Relaxed structures: In2Ge2O7

In In2Ge2O7, one In atom in 6 was replaced by Li, Co or Se. All runs used one cell of 33 atoms, in which the atoms and the lattice relaxed.

In2Ge2O7 (C2/m), relaxed in PBEsol (our DFT code):
{"group": "C2/m", "cell": {"a": 6.654, "b": 8.868, "c": 4.961, "beta": 102.09}, "sites": [["Ge", "4i", 0.2369, 0, 0.4057], ["In", "4g", 0, 0.307, 0], ["O", "2c", 0, 0, 0.5], ["O", "4i", 0.0869, 0.5, 0.2734], ["O", "8j", 0.2406, 0.1667, 0.2119]]}

In2Ge2O7 (C2/m), relaxed in optB88-vdW (CP2K):
{"group": "C2/m", "cell": {"a": 6.842, "b": 8.905, "c": 4.984, "beta": 102.49}, "sites": [["Ge", "4i", 0.2325, 0, 0.4098], ["In", "4g", 0, 0.3053, 0], ["O", "2c", 0, 0, 0.5], ["O", "4i", 0.0919, 0.5, 0.2712], ["O", "8j", 0.2418, 0.1666, 0.2157]]}

Li substituting for In in In2Ge2O7 (C2/m), 1 in 6, spin-polarized, relaxed in PBEsol (our DFT code):
{"group": "C2", "cell": {"a": 13.012, "b": 8.961, "c": 7.339, "beta": 90.19}, "sites": [["Ge", "4c", 0.0525, 0.6657, 0.7856], ["Ge", "4c", 0.1169, 0.1644, 0.8679], ["Ge", "4c", 0.2266, 0.1691, 0.4555], ["In", "2b", 0, 0.9754, 0.5], ["In", "4c", 0.1638, 0.4745, 0.1693], ["In", "4c", 0.169, 0.8573, 0.1653], ["Li", "2b", 0, 0.3575, 0.5], ["O", "2a", 0, 0.1519, 0], ["O", "4c", 0.0125, 0.5005, 0.2644], ["O", "4c", 0.0148, 0.8337, 0.2666], ["O", "4c", 0.0487, 0.1663, 0.6598], ["O", "4c", 0.1132, 0.6685, 0.002], ["O", "4c", 0.146, 0.6758, 0.615], ["O", "4c", 0.1613, 0.3308, 0.3963], ["O", "4c", 0.1619, 0.0029, 0.3966], ["O", "4c", 0.1733, 0.3331, 0.9403], ["O", "4c", 0.1784, 0.9981, 0.9386], ["O", "4c", 0.2452, 0.6668, 0.3049]]}

Li substituting for In in In2Ge2O7 (C2/m), 1 in 6, spin-polarized, relaxed in r2SCAN (our DFT code):
{"group": "C2", "cell": {"a": 12.952, "b": 9.002, "c": 7.331, "beta": 90.67}, "sites": [["Ge", "4c", 0.0554, 0.664, 0.7844], ["Ge", "4c", 0.1174, 0.1642, 0.8781], ["Ge", "4c", 0.2254, 0.1701, 0.4516], ["In", "2b", 0, 0.9645, 0.5], ["In", "4c", 0.162, 0.4757, 0.1704], ["In", "4c", 0.1694, 0.8555, 0.1646], ["Li", "2b", 0, 0.378, 0.5], ["O", "2a", 0, 0.1506, 0], ["O", "4c", 0.0113, 0.5032, 0.2647], ["O", "4c", 0.014, 0.8302, 0.2645], ["O", "4c", 0.0484, 0.1628, 0.6639], ["O", "4c", 0.1173, 0.669, 0.9989], ["O", "4c", 0.1473, 0.6779, 0.6137], ["O", "4c", 0.1572, 0.327, 0.392], ["O", "4c", 0.1594, 0.0048, 0.3948], ["O", "4c", 0.1727, 0.3325, 0.9426], ["O", "4c", 0.1793, 0.9996, 0.9416], ["O", "4c", 0.2499, 0.6671, 0.308]]}

Li substituting for In in In2Ge2O7 (C2/m), 1 in 6, spin-polarized, relaxed in HSE06 (our DFT code):
{"group": "C2", "cell": {"a": 12.943, "b": 9.042, "c": 7.349, "beta": 90.55}, "sites": [["Ge", "4c", 0.0553, 0.6625, 0.7861], ["Ge", "4c", 0.1178, 0.1654, 0.8846], ["Ge", "4c", 0.2247, 0.1705, 0.4501], ["In", "2b", 0, 0.96, 0.5], ["In", "4c", 0.1632, 0.4762, 0.1709], ["In", "4c", 0.1693, 0.8549, 0.1661], ["Li", "2b", 0, 0.3916, 0.5], ["O", "2a", 0, 0.1554, 0], ["O", "4c", 0.0126, 0.504, 0.263], ["O", "4c", 0.0137, 0.8275, 0.2665], ["O", "4c", 0.0506, 0.1592, 0.6664], ["O", "4c", 0.1166, 0.6702, 0.0002], ["O", "4c", 0.1483, 0.6688, 0.6167], ["O", "4c", 0.1562, 0.0071, 0.3934], ["O", "4c", 0.1596, 0.3274, 0.3882], ["O", "4c", 0.174, 0.333, 0.9434], ["O", "4c", 0.1799, 0.0023, 0.9471], ["O", "4c", 0.2482, 0.1675, 0.6906]]}

Co substituting for In in In2Ge2O7 (C2/m), 1 in 6, spin-polarized, relaxed in PBEsol (our DFT code) (doubtful: the run may have ended in a false, metastable or unconverged electronic or spin state):
{"group": "C2", "cell": {"a": 12.971, "b": 8.757, "c": 7.356, "beta": 91.22}, "sites": [["Co", "2b", 0, 0.3592, 0.5], ["Ge", "4c", 0.065, 0.6592, 0.7889], ["Ge", "4c", 0.1084, 0.1718, 0.8703], ["Ge", "4c", 0.2166, 0.1675, 0.4588], ["In", "2b", 0, 0.9706, 0.5], ["In", "4c", 0.1619, 0.8532, 0.1641], ["In", "4c", 0.169, 0.465, 0.1716], ["O", "2a", 0, 0.2062, 0], ["O", "4c", 0.0004, 0.4952, 0.7049], ["O", "4c", 0.0056, 0.8267, 0.268], ["O", "4c", 0.0608, 0.1702, 0.6436], ["O", "4c", 0.1018, 0.6521, 0.0227], ["O", "4c", 0.1449, 0.334, 0.4039], ["O", "4c", 0.1568, 0.9932, 0.3989], ["O", "4c", 0.1702, 0.0005, 0.9343], ["O", "4c", 0.1811, 0.3358, 0.9293], ["O", "4c", 0.1869, 0.6963, 0.7014], ["O", "4c", 0.2235, 0.6614, 0.3244]]}

Co substituting for In in In2Ge2O7 (C2/m), 1 in 6, spin-polarized, relaxed in HSE06 (our DFT code) (doubtful: the run may have ended in a false, metastable or unconverged electronic or spin state):
{"group": "C2", "cell": {"a": 12.978, "b": 8.768, "c": 7.332, "beta": 91.47}, "sites": [["Co", "2b", 0, 0.3542, 0.5], ["Ge", "4c", 0.0637, 0.6607, 0.7856], ["Ge", "4c", 0.1087, 0.1703, 0.8717], ["Ge", "4c", 0.2176, 0.1685, 0.4578], ["In", "2b", 0, 0.9715, 0.5], ["In", "4c", 0.1631, 0.8541, 0.1623], ["In", "4c", 0.1665, 0.4689, 0.1719], ["O", "2a", 0, 0.1883, 0], ["O", "4c", 0.0004, 0.4966, 0.2922], ["O", "4c", 0.008, 0.8254, 0.2706], ["O", "4c", 0.0597, 0.1699, 0.6464], ["O", "4c", 0.1036, 0.6549, 0.0171], ["O", "4c", 0.1438, 0.3318, 0.4028], ["O", "4c", 0.157, 0.9978, 0.3951], ["O", "4c", 0.1724, 0.0018, 0.9339], ["O", "4c", 0.1798, 0.3321, 0.9358], ["O", "4c", 0.1822, 0.6971, 0.6901], ["O", "4c", 0.2255, 0.6632, 0.3239]]}

Se substituting for In in In2Ge2O7 (C2/m), 1 in 6, relaxed in PBEsol (our DFT code) (doubtful: a missing or small moment may come from starting with too little spin, or none):
{"group": "C2", "cell": {"a": 12.919, "b": 8.911, "c": 7.494, "beta": 91.51}, "sites": [["Ge", "4c", 0.0577, 0.6644, 0.7908], ["Ge", "4c", 0.1109, 0.1706, 0.8726], ["Ge", "4c", 0.2255, 0.1644, 0.4602], ["In", "2b", 0, 0.9553, 0.5], ["In", "4c", 0.1649, 0.4761, 0.1686], ["In", "4c", 0.1672, 0.8623, 0.1597], ["O", "2a", 0, 0.1587, 0], ["O", "4c", 0.0075, 0.4956, 0.2611], ["O", "4c", 0.0137, 0.8302, 0.263], ["O", "4c", 0.0468, 0.1709, 0.6471], ["O", "4c", 0.1126, 0.6668, 0.0085], ["O", "4c", 0.1474, 0.3244, 0.399], ["O", "4c", 0.1572, 0.6976, 0.6399], ["O", "4c", 0.1612, 0.9976, 0.399], ["O", "4c", 0.1741, 0.9991, 0.9263], ["O", "4c", 0.1741, 0.3384, 0.9367], ["O", "4c", 0.2397, 0.6683, 0.3097], ["Se", "2b", 0, 0.3326, 0.5]]}

Se substituting for In in In2Ge2O7 (C2/m), 1 in 6, relaxed in r2SCAN (our DFT code) (doubtful: this method may have relaxed the cell to another structure than the given one):
{"group": "C2", "cell": {"a": 12.884, "b": 9.031, "c": 7.382, "beta": 92.68}, "sites": [["Ge", "4c", 0.0584, 0.6721, 0.7838], ["Ge", "4c", 0.1094, 0.1638, 0.8737], ["Ge", "4c", 0.2222, 0.1639, 0.4571], ["In", "2b", 0, 0.9625, 0.5], ["In", "4c", 0.1658, 0.4748, 0.1628], ["In", "4c", 0.1691, 0.8554, 0.1645], ["O", "2a", 0, 0.1692, 0], ["O", "4c", 0.0125, 0.8355, 0.2618], ["O", "4c", 0.017, 0.5178, 0.2792], ["O", "4c", 0.0581, 0.1513, 0.6477], ["O", "4c", 0.1122, 0.6657, 0.005], ["O", "4c", 0.1438, 0.3151, 0.3775], ["O", "4c", 0.1616, 0.7004, 0.6451], ["O", "4c", 0.1659, 0.9947, 0.3964], ["O", "4c", 0.1724, 0.3316, 0.9319], ["O", "4c", 0.1774, 0.0022, 0.9403], ["O", "4c", 0.2336, 0.6645, 0.3143], ["Se", "2b", 0, 0.3507, 0.5]]}

Se substituting for In in In2Ge2O7 (C2/m), 1 in 6, relaxed in HSE06 (our DFT code) (doubtful: a missing or small moment may come from starting with too little spin, or none):
{"group": "C2", "cell": {"a": 12.904, "b": 8.953, "c": 7.487, "beta": 91.87}, "sites": [["Ge", "4c", 0.0582, 0.6637, 0.7912], ["Ge", "4c", 0.1111, 0.1739, 0.8765], ["Ge", "4c", 0.2254, 0.1628, 0.4588], ["In", "2b", 0, 0.9518, 0.5], ["In", "4c", 0.1641, 0.4792, 0.1677], ["In", "4c", 0.1664, 0.8624, 0.1597], ["O", "2a", 0, 0.1667, 0], ["O", "4c", 0.0087, 0.4989, 0.253], ["O", "4c", 0.0129, 0.8275, 0.2643], ["O", "4c", 0.0457, 0.1753, 0.6479], ["O", "4c", 0.1151, 0.6703, 0.006], ["O", "4c", 0.1453, 0.3177, 0.3958], ["O", "4c", 0.1585, 0.6879, 0.6429], ["O", "4c", 0.1597, 0.9981, 0.3995], ["O", "4c", 0.1737, 0.0049, 0.9297], ["O", "4c", 0.1758, 0.3382, 0.9387], ["O", "4c", 0.2391, 0.6682, 0.3129], ["Se", "2b", 0, 0.3235, 0.5]]}

Se substituting for In in In2Ge2O7 (C2/m), 1 in 6, relaxed in optB88-vdW (CP2K) (doubtful: a missing or small moment may come from starting with too little spin, or none):
{"group": "C2", "cell": {"a": 13.076, "b": 8.998, "c": 7.588, "beta": 92.91}, "sites": [["Ge", "4c", 0.06, 0.6683, 0.7868], ["Ge", "4c", 0.1078, 0.1656, 0.8746], ["Ge", "4c", 0.228, 0.166, 0.4591], ["In", "2b", 0, 0.9562, 0.5], ["In", "4c", 0.1644, 0.4746, 0.1677], ["In", "4c", 0.1687, 0.8618, 0.1605], ["O", "2a", 0, 0.1464, 0], ["O", "4c", 0.0079, 0.5014, 0.2642], ["O", "4c", 0.0144, 0.8322, 0.2609], ["O", "4c", 0.0493, 0.1618, 0.6496], ["O", "4c", 0.1155, 0.6665, 0.0039], ["O", "4c", 0.1483, 0.325, 0.3975], ["O", "4c", 0.1556, 0.7068, 0.6361], ["O", "4c", 0.1649, 0.9993, 0.3965], ["O", "4c", 0.1711, 0.334, 0.9354], ["O", "4c", 0.1758, 0.9976, 0.926], ["O", "4c", 0.235, 0.6676, 0.3127], ["Se", "2b", 0, 0.3406, 0.5]]}
